Relaxed structures: Sc2AlIn

In Sc2AlIn, every In atom was replaced by Ga, Hg or Tl. Each began in the structure of Sc2AlIn, and the atoms and the lattice relaxed within its symmetry.

Sc2AlIn (Fm-3m), relaxed in LDA (our DFT code):
{"group": "Fm-3m", "cell": {"a": 6.789}, "sites": [["Al", "4a", 0, 0, 0], ["In", "4b", 0, 0, 0.5], ["Sc", "8c", 0.25, 0.25, 0.25]]}

Sc2AlIn (Fm-3m), relaxed in MS0 (VASP):
{"group": "Fm-3m", "cell": {"a": 6.951}, "sites": [["Al", "4a", 0, 0, 0], ["In", "4b", 0, 0, 0.5], ["Sc", "8c", 0.25, 0.25, 0.25]]}

Sc2AlIn (Fm-3m), relaxed in MS2 (VASP):
{"group": "Fm-3m", "cell": {"a": 6.918}, "sites": [["Al", "4a", 0, 0, 0], ["In", "4b", 0, 0, 0.5], ["Sc", "8c", 0.25, 0.25, 0.25]]}

Sc2AlGa (Fm-3m), relaxed in MS0 (VASP):
{"group": "Fm-3m", "cell": {"a": 6.738}, "sites": [["Al", "4a", 0, 0, 0], ["Ga", "4b", 0, 0, 0.5], ["Sc", "8c", 0.25, 0.25, 0.25]]}

Sc2AlGa (Fm-3m), relaxed in MS2 (VASP):
{"group": "Fm-3m", "cell": {"a": 6.706}, "sites": [["Al", "4a", 0, 0, 0], ["Ga", "4b", 0, 0, 0.5], ["Sc", "8c", 0.25, 0.25, 0.25]]}

Sc2AlHg (Fm-3m), relaxed in PBEsol (Quantum ESPRESSO):
{"group": "Fm-3m", "cell": {"a": 6.849}, "sites": [["Al", "4a", 0, 0, 0], ["Hg", "4b", 0, 0, 0.5], ["Sc", "8c", 0.25, 0.25, 0.25]]}

Sc2AlHg (Fm-3m), relaxed in LDA (our DFT code):
{"group": "Fm-3m", "cell": {"a": 6.773}, "sites": [["Al", "4a", 0, 0, 0], ["Hg", "4b", 0, 0, 0.5], ["Sc", "8c", 0.25, 0.25, 0.25]]}

Sc2AlHg (Fm-3m), relaxed in MS0 (VASP):
{"group": "Fm-3m", "cell": {"a": 6.916}, "sites": [["Al", "4a", 0, 0, 0], ["Hg", "4b", 0, 0, 0.5], ["Sc", "8c", 0.25, 0.25, 0.25]]}

Sc2AlHg (Fm-3m), relaxed in MS2 (VASP):
{"group": "Fm-3m", "cell": {"a": 6.896}, "sites": [["Al", "4a", 0, 0, 0], ["Hg", "4b", 0, 0, 0.5], ["Sc", "8c", 0.25, 0.25, 0.25]]}

Sc2AlHg (Fm-3m), relaxed in HSE06 (our DFT code):
{"group": "Fm-3m", "cell": {"a": 6.912}, "sites": [["Al", "4a", 0, 0, 0], ["Hg", "4b", 0, 0, 0.5], ["Sc", "8c", 0.25, 0.25, 0.25]]}

Sc2AlTl (Fm-3m), unstable to distortion according to a learned potential, relaxed in PBEsol (Quantum ESPRESSO):
{"group": "Fm-3m", "cell": {"a": 6.919}, "sites": [["Al", "4a", 0, 0, 0], ["Sc", "8c", 0.25, 0.25, 0.25], ["Tl", "4b", 0, 0, 0.5]]}

Sc2AlTl (Fm-3m), unstable to distortion according to a learned potential, relaxed in LDA (our DFT code):
{"group": "Fm-3m", "cell": {"a": 6.839}, "sites": [["Al", "4a", 0, 0, 0], ["Sc", "8c", 0.25, 0.25, 0.25], ["Tl", "4b", 0, 0, 0.5]]}

Sc2AlTl (Fm-3m), unstable to distortion according to a learned potential, relaxed in MS0 (VASP):
{"group": "Fm-3m", "cell": {"a": 6.999}, "sites": [["Al", "4a", 0, 0, 0], ["Sc", "8c", 0.25, 0.25, 0.25], ["Tl", "4b", 0, 0, 0.5]]}

Sc2AlTl (Fm-3m), unstable to distortion according to a learned potential, relaxed in MS2 (VASP):
{"group": "Fm-3m", "cell": {"a": 6.97}, "sites": [["Al", "4a", 0, 0, 0], ["Sc", "8c", 0.25, 0.25, 0.25], ["Tl", "4b", 0, 0, 0.5]]}

Sc2AlTl (Fm-3m), unstable to distortion according to a learned potential, relaxed in HSE06 (our DFT code):
{"group": "Fm-3m", "cell": {"a": 6.988}, "sites": [["Al", "4a", 0, 0, 0], ["Sc", "8c", 0.25, 0.25, 0.25], ["Tl", "4b", 0, 0, 0.5]]}

Sc2AlHg (Fm-3m), held on the lattice of Sc2AlIn, relaxed in r2SCAN (our DFT code):
{"group": "Fm-3m", "cell": {"a": 6.932}, "sites": [["Al", "4a", 0, 0, 0], ["Hg", "4b", 0, 0, 0.5], ["Sc", "8c", 0.25, 0.25, 0.25]]}

Sc2AlHg (Fm-3m), held on the lattice of Sc2AlIn, relaxed in PBEsol (Quantum ESPRESSO):
{"group": "Fm-3m", "cell": {"a": 6.868}, "sites": [["Al", "4a", 0, 0, 0], ["Hg", "4b", 0, 0, 0.5], ["Sc", "8c", 0.25, 0.25, 0.25]]}

Sc2AlHg (Fm-3m), held on the lattice of Sc2AlIn, relaxed in LDA (our DFT code):
{"group": "Fm-3m", "cell": {"a": 6.789}, "sites": [["Al", "4a", 0, 0, 0], ["Hg", "4b", 0, 0, 0.5], ["Sc", "8c", 0.25, 0.25, 0.25]]}

Sc2AlHg (Fm-3m), held on the lattice of Sc2AlIn, relaxed in MS0 (VASP):
{"group": "Fm-3m", "cell": {"a": 6.951}, "sites": [["Al", "4a", 0, 0, 0], ["Hg", "4b", 0, 0, 0.5], ["Sc", "8c", 0.25, 0.25, 0.25]]}

Sc2AlHg (Fm-3m), held on the lattice of Sc2AlIn, relaxed in MS2 (VASP):
{"group": "Fm-3m", "cell": {"a": 6.918}, "sites": [["Al", "4a", 0, 0, 0], ["Hg", "4b", 0, 0, 0.5], ["Sc", "8c", 0.25, 0.25, 0.25]]}

Sc2AlHg (Fm-3m), held on the lattice of Sc2AlIn, relaxed in HSE06 (our DFT code):
{"group": "Fm-3m", "cell": {"a": 6.934}, "sites": [["Al", "4a", 0, 0, 0], ["Hg", "4b", 0, 0, 0.5], ["Sc", "8c", 0.25, 0.25, 0.25]]}
